Relaxed structures: BaSc2Se4O12

In BaSc2Se4O12, one Se atom in 8 (site 2 of 2) was replaced by Fe, Ga or Bi. All runs used one cell of 38 atoms, in which the atoms and the lattice relaxed.

Fe substituting for Se (site 2 of 2) in BaSc2Se4O12 (P-1), 1 in 8, spin-polarized, relaxed in HSE06:
38
Lattice="-4.9221 7.2203 -0.124 -5.6975 -6.7942 0.1543 -5.3062 0.7825 8.1574" pbc="T T T"
Sc -2.634 3.581 -0.035
Ba -5.301 0.267 0.134
Ba -10.264 0.48 0.094
O -7.692 -1.3 0.869
O -6.178 2.868 0.901
O -6.734 -4.235 1.051
O -2.673 -1.624 1.057
O -9.113 2.914 1.338
O -3.738 3.442 1.664
Se -5.583 -3.62 2.135
Se -5.331 3.64 2.164
O -3.991 0.027 2.507
Se -7.632 6.163 2.547
Se -7.844 -1 2.555
O -9.308 -0.158 2.563
O -6.72 0.235 2.654
O -11.977 0.354 2.693
O -5.394 2.573 3.447
O -10.678 2.674 3.386
Sc -5.283 0.604 4.137
Sc -10.432 0.747 4.129
O -5.441 -1.363 4.74
O -10.899 -1.164 4.958
O -8.73 1.258 5.105
O -9.22 -6.094 5.393
Se -8.114 -4.87 5.638
O -11.617 1.466 5.758
O -6.179 1.321 5.867
Se -10.449 4.807 5.913
Se -10.768 -2.467 5.974
Fe -7.653 2.214 5.991
O -6.766 4.029 6.243
O -7.06 -2.045 6.65
O -13.432 2.713 7.138
O -9.439 5.516 7.102
O -8.681 2.642 7.349
O -10.115 -1.773 7.374
Sc -8.222 -2.643 8.228

Fe substituting for Se (site 2 of 2) in BaSc2Se4O12 (P-1), 1 in 8, spin-polarized, relaxed in PBEsol:
38
Lattice="-4.8442 7.0576 -0.1154 -5.7097 -6.7111 0.1678 -5.2864 0.7292 8.1225" pbc="T T T"
Sc -2.603 3.504 -0.033
Ba -5.289 0.197 0.14
Ba -10.261 0.403 0.164
O -7.648 -1.304 0.835
O -6.087 2.758 0.905
O -6.696 -4.209 1.04
O -2.588 -1.577 0.985
O -8.978 2.845 1.427
O -3.635 3.385 1.715
Se -5.575 -3.524 2.153
Se -5.263 3.588 2.178
O -4.006 0.006 2.464
Se -7.513 6.018 2.521
Se -7.787 -1.037 2.551
O -9.294 -0.233 2.577
O -6.697 0.256 2.639
O -11.9 0.361 2.696
O -5.332 2.546 3.512
O -10.612 2.639 3.457
Sc -5.259 0.549 4.124
Sc -10.361 0.686 4.146
O -5.462 -1.42 4.661
O -10.87 -1.243 4.904
O -8.664 1.12 5.109
O -3.47 0.551 5.175
Se -8.156 -4.848 5.633
O -11.514 1.401 5.783
O -6.105 1.26 5.868
Se -10.342 4.562 5.854
Se -10.732 -2.534 5.961
Fe -7.606 2.129 5.982
O -6.774 3.902 6.207
O -7.098 -2.233 6.529
O -9.414 5.353 7.094
O -13.446 2.518 7.169
O -8.654 2.513 7.344
O -10.083 -1.792 7.367
Sc -8.197 -2.675 8.197

Fe substituting for Se (site 2 of 2) in BaSc2Se4O12 (P-1), 1 in 8, spin-polarized, relaxed in r2SCAN:
38
Lattice="-4.8943 7.1093 -0.0777 -5.731 -6.7338 0.1396 -5.3294 0.7865 8.1607" pbc="T T T"
Sc -2.614 3.515 -0.008
Ba -5.312 0.212 0.143
Ba -10.285 0.43 0.141
O -7.721 -1.299 0.872
O -6.141 2.823 0.909
O -6.715 -4.202 1.036
O -2.691 -1.558 1.018
O -9.055 2.85 1.412
O -3.687 3.345 1.72
Se -5.57 -3.547 2.126
Se -5.295 3.616 2.178
O -4.012 0.064 2.519
Se -7.851 -1.018 2.577
O -9.341 -0.207 2.6
Se -7.609 6.09 2.582
O -6.751 0.252 2.666
O -11.995 0.366 2.712
O -5.422 2.582 3.498
O -10.663 2.669 3.451
Sc -5.305 0.593 4.149
Sc -10.443 0.717 4.159
O -5.452 -1.393 4.699
O -10.942 -1.209 4.93
O -8.752 1.174 5.151
O -3.54 0.651 5.266
Se -8.181 -4.827 5.625
O -11.63 1.42 5.784
O -6.185 1.29 5.884
Se -10.468 4.691 5.948
Se -10.813 -2.49 5.981
Fe -7.676 2.173 6.014
O -6.809 3.97 6.256
O -7.124 -2.007 6.603
O -9.467 5.425 7.149
O -13.451 2.643 7.191
O -10.167 -1.755 7.38
O -8.693 2.573 7.394
Sc -8.253 -2.595 8.215

Ga substituting for Se (site 2 of 2) in BaSc2Se4O12 (P-1), 1 in 8, spin-polarized, relaxed in HSE06:
38
Lattice="-4.8353 7.1202 0.0086 -6.1305 -7.0572 0.2468 -5.6245 0.6427 8.1241" pbc="T T T"
Sc -2.582 3.422 0.125
O -6.888 -4.5 1.045
O -6.17 2.724 0.981
O -8.033 -1.653 1.115
O -2.962 -1.698 1.07
O -9.169 2.686 1.431
O -3.7 3.222 1.823
Se -5.753 -3.851 2.132
Se -5.302 3.5 2.251
O -4.294 -0.117 2.577
O -9.722 -0.47 2.669
Se -7.779 5.991 2.696
O -6.488 7.051 2.667
Se -8.202 -1.23 2.756
O -7.148 0.08 2.818
O -10.744 2.281 3.481
O -5.49 2.451 3.536
Sc -10.914 0.36 4.187
Sc -5.611 0.464 4.198
O -11.409 -1.741 4.826
O -5.732 -1.527 4.803
Se -8.788 -5.203 5.527
O -9.956 -6.404 5.58
O -9.567 0.346 5.578
O -12.218 1.026 5.768
O -6.51 1.138 5.887
Se -10.763 4.557 6.108
Se -11.611 -2.582 6.207
Ga -8.229 1.29 6.194
O -13.18 -2.416 6.672
O -7.461 -2.13 6.678
O -13.84 2.491 7.133
O -9.747 5.231 7.306
O -10.591 -1.976 7.376
O -8.841 2.365 7.481
Sc -8.632 -2.857 8.198
Ba -15.866 0.863 8.22
Ba -10.945 0.866 8.235

Ga substituting for Se (site 2 of 2) in BaSc2Se4O12 (P-1), 1 in 8, spin-polarized, relaxed in PBEsol:
38
Lattice="-4.7662 6.9032 0.1204 -6.1819 -6.9356 0.2631 -5.7038 0.6397 8.1303" pbc="T T T"
Sc -2.46 3.341 0.127
O -2.92 -1.585 1.032
O -6.112 2.623 0.971
O -6.858 -4.514 1.071
O -8.028 -1.677 1.248
O -9.029 2.556 1.607
O -3.597 3.063 1.873
Se -5.733 -3.783 2.163
Se -5.221 3.392 2.25
O -4.439 -0.192 2.581
O -9.857 -0.609 2.774
Se -7.746 5.816 2.817
Se -8.283 -1.298 2.914
O -7.315 0.092 3.023
O -12.742 0.078 3.102
O -5.49 2.372 3.574
O -10.651 2.172 3.67
Sc -5.657 0.414 4.215
Sc -10.997 0.219 4.328
O -5.752 -1.617 4.752
O -11.547 -1.741 4.917
O -3.844 0.58 5.305
Se -8.936 -5.058 5.474
O -9.618 0.2 5.722
O -12.214 1.07 5.85
O -6.517 1.01 5.959
Se -11.714 -2.689 6.299
Ga -8.241 1.154 6.263
Se -10.806 4.38 6.268
O -7.613 -2.019 6.592
O -13.271 -2.306 6.831
O -13.929 2.418 7.217
O -10.677 -1.926 7.462
O -8.886 2.292 7.491
O -9.809 5.127 7.459
Sc -8.808 -2.726 8.152
Ba -10.977 0.733 8.195
Ba -15.798 0.817 8.345

Ga substituting for Se (site 2 of 2) in BaSc2Se4O12 (P-1), 1 in 8, spin-polarized, relaxed in r2SCAN:
38
Lattice="-4.8189 6.9727 0.093 -6.1419 -6.9298 0.1584 -5.6179 0.7172 8.1018" pbc="T T T"
Sc -2.54 3.349 0.14
O -6.864 -4.432 1.011
O -2.987 -1.577 0.977
O -6.141 2.714 0.956
O -8.014 -1.594 1.064
O -9.107 2.623 1.509
O -3.656 3.183 1.877
Se -5.725 -3.737 2.089
Se -5.276 3.499 2.235
O -4.273 -0.015 2.561
Se -8.173 -1.218 2.732
O -9.706 -0.467 2.68
Se -7.746 5.922 2.717
O -12.575 0.041 2.839
O -7.129 0.112 2.791
O -5.543 2.477 3.54
O -10.715 2.299 3.566
Sc -10.913 0.328 4.202
Sc -5.599 0.504 4.171
O -5.67 -1.519 4.711
O -11.418 -1.7 4.773
Se -8.802 -5.018 5.44
O -9.988 -6.212 5.495
O -9.588 0.318 5.628
O -12.223 1.034 5.724
O -6.523 1.105 5.888
Se -11.632 -2.589 6.155
Ga -8.238 1.242 6.248
Se -10.766 4.502 6.16
O -13.188 -2.249 6.648
O -7.494 -1.943 6.553
O -13.775 2.479 7.169
O -10.59 -1.902 7.314
O -9.76 5.211 7.358
O -8.82 2.351 7.515
Sc -8.674 -2.674 8.093
Ba -11.057 0.845 8.212
Ba -15.865 0.936 8.231

Bi substituting for Se (site 2 of 2) in BaSc2Se4O12 (P-1), 1 in 8, spin-polarized, relaxed in HSE06:
38
Lattice="-4.8374 7.2758 -0.1527 -5.9631 -7.1031 0.0705 -5.2993 0.6931 7.9599" pbc="T T T"
Ba -10.56 0.239 -0.081
Sc -2.492 3.58 0.057
O -2.603 -1.663 0.833
O -6.153 2.758 0.76
O -7.807 -1.614 0.89
O -6.738 -4.486 0.993
O -9.03 3.17 1.422
O -3.712 3.323 1.688
Se -5.343 3.505 2.061
Se -5.736 -3.774 2.165
O -9.461 -0.249 2.348
O -4.059 -0.153 2.336
Se -7.548 6.11 2.302
O -12.239 0.103 2.411
Se -8.038 -1.153 2.516
O -6.871 0.049 2.634
O -10.635 2.418 3.288
O -5.518 2.416 3.328
Sc -10.763 0.427 3.887
Sc -5.287 0.412 3.982
O -11.08 -1.465 4.631
O -5.32 -1.548 4.633
O -9.573 -6.381 5.242
O -9.224 0.591 5.2
Bi -7.926 2.144 5.342
Se -8.471 -5.136 5.432
O -11.898 1.25 5.524
O -6.28 1.06 5.669
Se -10.942 -2.664 5.782
Se -10.306 4.669 5.767
O -12.569 -2.788 6.287
O -7.077 -2.386 6.362
O -13.673 2.578 6.891
O -9.417 5.404 7.025
O -10.133 -1.91 7.075
O -8.5 2.534 7.243
Sc -8.317 -2.848 7.946
Ba -10.565 0.825 7.875

Bi substituting for Se (site 2 of 2) in BaSc2Se4O12 (P-1), 1 in 8, spin-polarized, relaxed in PBEsol:
38
Lattice="-4.7706 7.1191 -0.1498 -5.9519 -6.9976 0.114 -5.2919 0.6348 7.9346" pbc="T T T"
Ba -10.69 0.157 0.011
Sc -2.425 3.49 0.057
O -2.45 -1.595 0.759
O -6.078 2.647 0.762
O -7.717 -1.605 0.905
O -6.632 -4.42 1.035
O -8.866 3.315 1.565
O -3.609 3.242 1.72
Se -5.267 3.438 2.067
Se -5.707 -3.623 2.254
O -9.488 -0.298 2.341
O -4.116 -0.267 2.292
Se -7.441 5.948 2.275
Se -8.02 -1.163 2.542
O -12.218 0.174 2.484
O -6.907 0.111 2.703
O -10.465 2.385 3.386
O -5.449 2.378 3.387
Sc -10.698 0.384 3.942
Sc -5.271 0.337 3.973
O -5.316 -1.653 4.565
O -11.064 -1.548 4.57
O -3.569 0.566 5.122
O -9.19 0.449 5.238
Bi -7.912 2.057 5.274
Se -8.519 -5.091 5.474
O -6.241 0.962 5.639
O -11.804 1.225 5.573
Se -10.898 -2.727 5.769
Se -10.237 4.437 5.752
O -12.545 -2.821 6.293
O -7.112 -2.49 6.297
O -13.704 2.422 6.963
O -9.374 5.224 7.022
O -10.082 -1.928 7.065
O -8.423 2.391 7.249
Ba -10.466 0.724 7.808
Sc -8.308 -2.862 7.946

Bi substituting for Se (site 2 of 2) in BaSc2Se4O12 (P-1), 1 in 8, spin-polarized, relaxed in r2SCAN:
38
Lattice="-4.8221 7.1227 -0.054 -6.0303 -7.0106 0.0405 -5.3709 0.7278 7.9657" pbc="T T T"
Sc -2.476 3.503 0.099
O -2.681 -1.6 0.818
O -6.125 2.707 0.801
O -7.881 -1.575 0.888
O -6.755 -4.423 0.98
O -9.01 3.016 1.528
O -3.665 3.228 1.764
Se -5.733 -3.685 2.142
Se -5.304 3.489 2.095
O -9.526 -0.251 2.405
O -4.094 -0.096 2.378
Se -7.562 6.004 2.408
Se -8.081 -1.145 2.537
O -12.314 0.095 2.466
O -6.927 0.086 2.643
O -10.675 2.407 3.417
O -5.548 2.446 3.403
Sc -10.825 0.378 3.951
Sc -5.352 0.425 4
O -11.105 -1.569 4.58
O -5.381 -1.569 4.585
O -3.698 0.701 5.245
O -9.329 0.529 5.293
Se -8.597 -5.07 5.413
Bi -8.05 2.113 5.352
O -12.005 1.144 5.562
O -6.376 1.033 5.668
Se -11.084 -2.686 5.832
Se -10.429 4.559 5.87
O -12.733 -2.647 6.299
O -7.218 -2.243 6.326
O -13.707 2.495 6.998
O -10.251 -1.882 7.1
O -9.517 5.317 7.114
O -8.542 2.488 7.302
Sc -8.417 -2.764 7.939
Ba -10.663 0.81 7.914
Ba -15.976 0.921 7.943
